Relaxed structures: YNbSe6

In a sheet of YNbSe6, a fraction x of the Y atoms was replaced by Sc. Every composition used one cell of 16 atoms with 2 of these sites, and the atoms and the in-plane lattice relaxed.

A sheet of YNbSe6, relaxed in PBEsol (VASP):
16
Lattice="5.257 3.5895 0 -5.257 3.5895 0 0 0 19.7683" pbc="T T F"
Se -0.612 1.795 6.536
Se 2.157 1.795 6.529
Se -0.612 5.384 6.536
Se 2.157 5.384 6.529
Nb -1.857 3.59 8.043
Nb 3.4 3.59 8.043
Se -4.493 3.59 9.013
Se 0.764 3.59 9.013
Se -1.86 1.795 9.998
Se -1.86 5.384 9.998
Y 0.78 1.795 11.228
Y 0.78 5.384 11.228
Se -3.042 3.59 12.878
Se 2.215 3.59 12.878
Se -0.127 3.59 13.314
Se 5.13 3.59 13.314

A sheet of YNbSe6, relaxed in PBE (GPAW):
16
Lattice="5.3698 3.6595 0 -5.3698 3.6595 0 0 0 19.7683" pbc="T T F"
Se -0.65 1.83 6.513
Se 2.252 1.83 6.508
Se -0.65 5.489 6.513
Se 2.252 5.489 6.508
Nb -1.884 3.659 8.048
Nb 3.485 3.659 8.048
Se -4.578 3.659 9.009
Se 0.792 3.659 9.009
Se -1.888 1.83 9.997
Se -1.888 5.489 9.997
Y 0.805 1.83 11.224
Y 0.805 5.489 11.224
Se -3.164 3.659 12.925
Se 2.206 3.659 12.925
Se -0.14 3.659 13.315
Se 5.23 3.659 13.315

A sheet of YScNb2Se12, relaxed in PBEsol (VASP):
16
Lattice="5.2421 3.5483 0 -5.2421 3.5483 0 0 0 19.7237" pbc="T T F"
Se -0.593 1.774 6.483
Se 2.173 1.774 6.478
Se -0.583 5.323 6.516
Se 2.16 5.323 6.51
Nb -1.832 3.546 8.022
Nb 3.41 3.551 8.022
Se 0.782 3.499 8.998
Se -4.461 3.598 8.998
Se -1.787 1.774 9.998
Se -1.884 5.323 9.986
Sc 0.806 1.774 11.112
Y 0.78 5.323 11.144
Se 2.155 3.462 12.755
Se -3.087 3.634 12.755
Se -0.184 3.458 13.119
Se 5.058 3.638 13.119

A sheet of YScNb2Se12, relaxed in PBE (GPAW):
16
Lattice="5.3473 3.6168 0 -5.3473 3.6168 0 0 0 19.7237" pbc="T T F"
Se -0.627 1.808 6.46
Se 2.256 1.808 6.457
Se -0.614 5.425 6.493
Se 2.241 5.425 6.49
Nb -1.86 3.614 8.02
Nb 3.488 3.619 8.02
Se 0.806 3.568 8.998
Se -4.542 3.666 8.998
Se -1.815 1.808 9.99
Se -1.91 5.425 9.979
Sc 0.827 1.808 11.11
Y 0.803 5.425 11.146
Se 2.15 3.524 12.801
Se -3.197 3.709 12.801
Se -0.191 3.522 13.127
Se 5.156 3.712 13.127

A sheet of ScNbSe6, relaxed in PBEsol (VASP):
16
Lattice="5.2238 3.4947 0 -5.2238 3.4947 0 0 0 19.6605" pbc="T T F"
Se -0.569 1.747 6.49
Se 2.168 1.747 6.487
Se -0.569 5.242 6.49
Se 2.168 5.242 6.487
Nb -1.812 3.495 8.031
Nb 3.411 3.495 8.031
Se -4.432 3.495 9.021
Se 0.792 3.495 9.021
Se -1.812 1.747 10.016
Se -1.812 5.242 10.016
Sc 0.801 1.747 11.079
Sc 0.801 5.242 11.079
Se -3.114 3.495 12.669
Se 2.11 3.495 12.669
Se -0.226 3.495 12.98
Se 4.997 3.495 12.98

A sheet of ScNbSe6, relaxed in PBE (GPAW):
16
Lattice="5.3248 3.5599 0 -5.3248 3.5599 0 0 0 19.6605" pbc="T T F"
Se -0.596 1.78 6.468
Se 2.241 1.78 6.465
Se -0.596 5.34 6.468
Se 2.241 5.34 6.465
Nb -1.84 3.56 8.023
Nb 3.485 3.56 8.023
Se -4.511 3.56 9.022
Se 0.814 3.56 9.022
Se -1.841 1.78 10.005
Se -1.841 5.34 10.005
Sc 0.82 1.78 11.084
Sc 0.82 5.34 11.084
Se -3.215 3.56 12.714
Se 2.11 3.56 12.714
Se -0.228 3.56 12.993
Se 5.096 3.56 12.993
